Relaxed structures: PbWO4

In PbWO4, a fraction x of the W atoms was replaced by Mo. Every composition used one cell of 12 atoms with 2 of these sites, and the atoms and the lattice relaxed.

PbWO4 (I41/a), relaxed in LDA (GPAW):
{"group": "I4_1/a", "origin": 2, "cell": {"a": 5.384, "c": 11.641}, "sites": [["O", "16f", 0.149, 0.4796, 0.7094], ["Pb", "4a", 0, 0.25, 0.125], ["W", "4b", 0, 0.25, 0.625]]}

PbWO4 (I41/a), relaxed in vdW-DF2 (SIESTA):
{"group": "I4_1/a", "origin": 2, "cell": {"a": 5.621, "c": 12.606}, "sites": [["O", "16f", 0.1357, 0.4849, 0.7053], ["Pb", "4a", 0, 0.25, 0.125], ["W", "4b", 0, 0.25, 0.625]]}

Pb2MoWO8 (I-4), relaxed in LDA (GPAW):
{"group": "I-4", "cell": {"a": 5.367, "c": 11.671}, "sites": [["Mo", "2a", 0, 0, 0], ["O", "8g", 0.1466, 0.7325, 0.3339], ["O", "8g", 0.1469, 0.2287, 0.9165], ["Pb", "2b", 0, 0, 0.5], ["Pb", "2d", 0, 0.5, 0.75], ["W", "2c", 0, 0.5, 0.25]]}

Pb2MoWO8 (I-4), relaxed in vdW-DF2 (SIESTA):
{"group": "I-4", "cell": {"a": 5.605, "c": 12.635}, "sites": [["Mo", "2a", 0, 0, 0], ["O", "8g", 0.1342, 0.7367, 0.3299], ["O", "8g", 0.1343, 0.2354, 0.9203], ["Pb", "2b", 0, 0, 0.5], ["Pb", "2d", 0, 0.5, 0.75], ["W", "2c", 0, 0.5, 0.25]]}

PbMoO4 (I41/a), relaxed in vdW-DF2 (SIESTA):
{"group": "I4_1/a", "origin": 2, "cell": {"a": 5.59, "c": 12.662}, "sites": [["Mo", "4b", 0, 0.25, 0.625], ["O", "16f", 0.1329, 0.4871, 0.7044], ["Pb", "4a", 0, 0.25, 0.125]]}
